Relaxed structures: Ga2NP

In Ga2NP, every Ga atom was replaced by B, Al or In. Each began in the structure of Ga2NP, and the atoms and the lattice relaxed within its symmetry.

Ga2NP (R3m), relaxed in LDA (Quantum ESPRESSO):
{"group": "R3m", "cell": {"a": 3.475, "c": 34.505}, "sites": [["Ga", "3a", 0, 0, 0.2495], ["Ga", "3a", 0, 0, 0.5112], ["Ga", "3a", 0, 0, 0.7493], ["Ga", "3a", 0, 0, 0.9878], ["N", "3a", 0, 0, 0.1937], ["N", "3a", 0, 0, 0.9318], ["P", "3a", 0, 0, 0.4438], ["P", "3a", 0, 0, 0.6828]]}

Ga2NP (R3m), relaxed in r2SCAN-L (VASP):
{"group": "R3m", "cell": {"a": 3.537, "c": 34.859}, "sites": [["Ga", "3a", 0, 0, 0.2494], ["Ga", "3a", 0, 0, 0.5109], ["Ga", "3a", 0, 0, 0.7496], ["Ga", "3a", 0, 0, 0.9882], ["N", "3a", 0, 0, 0.1936], ["N", "3a", 0, 0, 0.932], ["P", "3a", 0, 0, 0.4436], ["P", "3a", 0, 0, 0.6828]]}

Ga2NP (R3m), relaxed in r2SCAN+SOC (our DFT code):
{"group": "R3m", "cell": {"a": 3.524, "c": 34.767}, "sites": [["Ga", "3a", 0, 0, 0.0118], ["Ga", "3a", 0, 0, 0.2506], ["Ga", "3a", 0, 0, 0.4891], ["Ga", "3a", 0, 0, 0.7504], ["N", "3a", 0, 0, 0.0679], ["N", "3a", 0, 0, 0.8063], ["P", "3a", 0, 0, 0.3173], ["P", "3a", 0, 0, 0.5565]]}

B2NP (R3m), relaxed in r2SCAN-L (VASP):
{"group": "R3m", "cell": {"a": 2.92, "c": 28.547}, "sites": [["B", "3a", 0, 0, 0.0114], ["B", "3a", 0, 0, 0.2502], ["B", "3a", 0, 0, 0.4894], ["B", "3a", 0, 0, 0.7512], ["N", "3a", 0, 0, 0.0668], ["N", "3a", 0, 0, 0.8051], ["P", "3a", 0, 0, 0.318], ["P", "3a", 0, 0, 0.5579]]}

B2NP (R3m), relaxed in r2SCAN+SOC (our DFT code):
{"group": "R3m", "cell": {"a": 2.915, "c": 28.542}, "sites": [["B", "3a", 0, 0, 0.2488], ["B", "3a", 0, 0, 0.5107], ["B", "3a", 0, 0, 0.7498], ["B", "3a", 0, 0, 0.9884], ["N", "3a", 0, 0, 0.195], ["N", "3a", 0, 0, 0.9332], ["P", "3a", 0, 0, 0.4421], ["P", "3a", 0, 0, 0.682]]}

B2NP (R3m), relaxed in HSE06 (our DFT code):
{"group": "R3m", "cell": {"a": 2.9, "c": 28.481}, "sites": [["B", "3a", 0, 0, 0.0119], ["B", "3a", 0, 0, 0.2503], ["B", "3a", 0, 0, 0.489], ["B", "3a", 0, 0, 0.7511], ["N", "3a", 0, 0, 0.0669], ["N", "3a", 0, 0, 0.805], ["P", "3a", 0, 0, 0.318], ["P", "3a", 0, 0, 0.5578]]}

B2NP (R3m), relaxed in LDA (CP2K):
{"group": "R3m", "cell": {"a": 2.88, "c": 28.327}, "sites": [["B", "3a", 0, 0, 0.249], ["B", "3a", 0, 0, 0.5109], ["B", "3a", 0, 0, 0.7496], ["B", "3a", 0, 0, 0.9882], ["N", "3a", 0, 0, 0.1948], ["N", "3a", 0, 0, 0.9331], ["P", "3a", 0, 0, 0.4422], ["P", "3a", 0, 0, 0.6821]]}

Al2NP (R3m), relaxed in r2SCAN (our DFT code):
{"group": "R3m", "cell": {"a": 3.466, "c": 34.72}, "sites": [["Al", "3a", 0, 0, 0.2491], ["Al", "3a", 0, 0, 0.5125], ["Al", "3a", 0, 0, 0.7493], ["Al", "3a", 0, 0, 0.9858], ["N", "3a", 0, 0, 0.1949], ["N", "3a", 0, 0, 0.9312], ["P", "3a", 0, 0, 0.4452], ["P", "3a", 0, 0, 0.682]]}

Al2NP (R3m), relaxed in LDA (Quantum ESPRESSO):
{"group": "R3m", "cell": {"a": 3.413, "c": 34.584}, "sites": [["Al", "3a", 0, 0, 0.2491], ["Al", "3a", 0, 0, 0.5131], ["Al", "3a", 0, 0, 0.7489], ["Al", "3a", 0, 0, 0.9852], ["N", "3a", 0, 0, 0.1949], ["N", "3a", 0, 0, 0.9309], ["P", "3a", 0, 0, 0.4458], ["P", "3a", 0, 0, 0.6821]]}

Al2NP (R3m), relaxed in r2SCAN-L (VASP):
{"group": "R3m", "cell": {"a": 3.458, "c": 34.603}, "sites": [["Al", "3a", 0, 0, 0.2491], ["Al", "3a", 0, 0, 0.5124], ["Al", "3a", 0, 0, 0.7494], ["Al", "3a", 0, 0, 0.986], ["N", "3a", 0, 0, 0.1947], ["N", "3a", 0, 0, 0.9312], ["P", "3a", 0, 0, 0.4452], ["P", "3a", 0, 0, 0.6821]]}

Al2NP (R3m), relaxed in r2SCAN+SOC (our DFT code):
{"group": "R3m", "cell": {"a": 3.466, "c": 34.72}, "sites": [["Al", "3a", 0, 0, 0.0142], ["Al", "3a", 0, 0, 0.2507], ["Al", "3a", 0, 0, 0.4875], ["Al", "3a", 0, 0, 0.7509], ["N", "3a", 0, 0, 0.0688], ["N", "3a", 0, 0, 0.8051], ["P", "3a", 0, 0, 0.318], ["P", "3a", 0, 0, 0.5548]]}

Al2NP (R3m), relaxed in PBE0 (our DFT code):
{"group": "R3m", "cell": {"a": 3.458, "c": 34.689}, "sites": [["Al", "3a", 0, 0, 0.0143], ["Al", "3a", 0, 0, 0.2507], ["Al", "3a", 0, 0, 0.4874], ["Al", "3a", 0, 0, 0.7509], ["N", "3a", 0, 0, 0.0688], ["N", "3a", 0, 0, 0.8051], ["P", "3a", 0, 0, 0.318], ["P", "3a", 0, 0, 0.5547]]}

Al2NP (R3m), relaxed in HSE06 (our DFT code):
{"group": "R3m", "cell": {"a": 3.459, "c": 34.712}, "sites": [["Al", "3a", 0, 0, 0.2491], ["Al", "3a", 0, 0, 0.5126], ["Al", "3a", 0, 0, 0.7493], ["Al", "3a", 0, 0, 0.9856], ["N", "3a", 0, 0, 0.1949], ["N", "3a", 0, 0, 0.9312], ["P", "3a", 0, 0, 0.4453], ["P", "3a", 0, 0, 0.682]]}

In2NP (R3m), relaxed in r2SCAN (our DFT code):
{"group": "R3m", "cell": {"a": 3.84, "c": 38.201}, "sites": [["In", "3a", 0, 0, 0.0117], ["In", "3a", 0, 0, 0.2508], ["In", "3a", 0, 0, 0.4891], ["In", "3a", 0, 0, 0.7504], ["N", "3a", 0, 0, 0.0684], ["N", "3a", 0, 0, 0.807], ["P", "3a", 0, 0, 0.3167], ["P", "3a", 0, 0, 0.556]]}

In2NP (R3m), relaxed in PBEsol (our DFT code):
{"group": "R3m", "cell": {"a": 3.819, "c": 38.161}, "sites": [["In", "3a", 0, 0, 0.2496], ["In", "3a", 0, 0, 0.511], ["In", "3a", 0, 0, 0.7491], ["In", "3a", 0, 0, 0.988], ["N", "3a", 0, 0, 0.193], ["N", "3a", 0, 0, 0.9315], ["P", "3a", 0, 0, 0.4442], ["P", "3a", 0, 0, 0.6835]]}

In2NP (R3m), relaxed in r2SCAN-L (VASP):
{"group": "R3m", "cell": {"a": 3.852, "c": 38.315}, "sites": [["In", "3a", 0, 0, 0.0117], ["In", "3a", 0, 0, 0.2507], ["In", "3a", 0, 0, 0.4892], ["In", "3a", 0, 0, 0.7503], ["N", "3a", 0, 0, 0.0684], ["N", "3a", 0, 0, 0.8071], ["P", "3a", 0, 0, 0.3166], ["P", "3a", 0, 0, 0.556]]}

In2NP (R3m), relaxed in r2SCAN+SOC (our DFT code):
{"group": "R3m", "cell": {"a": 3.839, "c": 38.187}, "sites": [["In", "3a", 0, 0, 0.0117], ["In", "3a", 0, 0, 0.2508], ["In", "3a", 0, 0, 0.4891], ["In", "3a", 0, 0, 0.7503], ["N", "3a", 0, 0, 0.0684], ["N", "3a", 0, 0, 0.807], ["P", "3a", 0, 0, 0.3167], ["P", "3a", 0, 0, 0.556]]}

In2NP (R3m), relaxed in HSE06 (our DFT code):
{"group": "R3m", "cell": {"a": 3.833, "c": 38.131}, "sites": [["In", "3a", 0, 0, 0.0117], ["In", "3a", 0, 0, 0.2508], ["In", "3a", 0, 0, 0.4893], ["In", "3a", 0, 0, 0.7504], ["N", "3a", 0, 0, 0.0683], ["N", "3a", 0, 0, 0.8069], ["P", "3a", 0, 0, 0.3167], ["P", "3a", 0, 0, 0.556]]}

In2NP (R3m), relaxed in LDA (CP2K):
{"group": "R3m", "cell": {"a": 3.796, "c": 37.949}, "sites": [["In", "3a", 0, 0, 0.2497], ["In", "3a", 0, 0, 0.511], ["In", "3a", 0, 0, 0.7491], ["In", "3a", 0, 0, 0.9881], ["N", "3a", 0, 0, 0.1929], ["N", "3a", 0, 0, 0.9315], ["P", "3a", 0, 0, 0.4442], ["P", "3a", 0, 0, 0.6835]]}

Al2NP (R3m), held on the lattice of Ga2NP, relaxed in r2SCAN (our DFT code):
{"group": "R3m", "cell": {"a": 3.524, "c": 34.77}, "sites": [["Al", "3a", 0, 0, 0.0139], ["Al", "3a", 0, 0, 0.2505], ["Al", "3a", 0, 0, 0.4875], ["Al", "3a", 0, 0, 0.7509], ["N", "3a", 0, 0, 0.0686], ["N", "3a", 0, 0, 0.8051], ["P", "3a", 0, 0, 0.3183], ["P", "3a", 0, 0, 0.5552]]}

Al2NP (R3m), held on the lattice of Ga2NP, relaxed in PBEsol (our DFT code):
{"group": "R3m", "cell": {"a": 3.512, "c": 34.836}, "sites": [["Al", "3a", 0, 0, 0.0143], ["Al", "3a", 0, 0, 0.2506], ["Al", "3a", 0, 0, 0.4872], ["Al", "3a", 0, 0, 0.7508], ["N", "3a", 0, 0, 0.069], ["N", "3a", 0, 0, 0.8052], ["P", "3a", 0, 0, 0.3182], ["P", "3a", 0, 0, 0.5549]]}

Al2NP (R3m), held on the lattice of Ga2NP, relaxed in r2SCAN-L (VASP):
{"group": "R3m", "cell": {"a": 3.537, "c": 34.86}, "sites": [["Al", "3a", 0, 0, 0.0137], ["Al", "3a", 0, 0, 0.2504], ["Al", "3a", 0, 0, 0.4877], ["Al", "3a", 0, 0, 0.7509], ["N", "3a", 0, 0, 0.0684], ["N", "3a", 0, 0, 0.8052], ["P", "3a", 0, 0, 0.3182], ["P", "3a", 0, 0, 0.5554]]}

Al2NP (R3m), held on the lattice of Ga2NP, relaxed in r2SCAN+SOC (our DFT code):
{"group": "R3m", "cell": {"a": 3.524, "c": 34.767}, "sites": [["Al", "3a", 0, 0, 0.2491], ["Al", "3a", 0, 0, 0.5125], ["Al", "3a", 0, 0, 0.7495], ["Al", "3a", 0, 0, 0.9861], ["N", "3a", 0, 0, 0.1949], ["N", "3a", 0, 0, 0.9314], ["P", "3a", 0, 0, 0.4448], ["P", "3a", 0, 0, 0.6817]]}

Al2NP (R3m), held on the lattice of Ga2NP, relaxed in HSE06 (our DFT code):
{"group": "R3m", "cell": {"a": 3.523, "c": 34.858}, "sites": [["Al", "3a", 0, 0, 0.2491], ["Al", "3a", 0, 0, 0.5126], ["Al", "3a", 0, 0, 0.7495], ["Al", "3a", 0, 0, 0.9859], ["N", "3a", 0, 0, 0.195], ["N", "3a", 0, 0, 0.9314], ["P", "3a", 0, 0, 0.4448], ["P", "3a", 0, 0, 0.6817]]}

Al2NP (R3m), held on the lattice of Ga2NP, relaxed in LDA (CP2K):
{"group": "R3m", "cell": {"a": 3.493, "c": 34.614}, "sites": [["Al", "3a", 0, 0, 0.0141], ["Al", "3a", 0, 0, 0.2505], ["Al", "3a", 0, 0, 0.4874], ["Al", "3a", 0, 0, 0.7508], ["N", "3a", 0, 0, 0.0687], ["N", "3a", 0, 0, 0.8051], ["P", "3a", 0, 0, 0.3183], ["P", "3a", 0, 0, 0.5552]]}
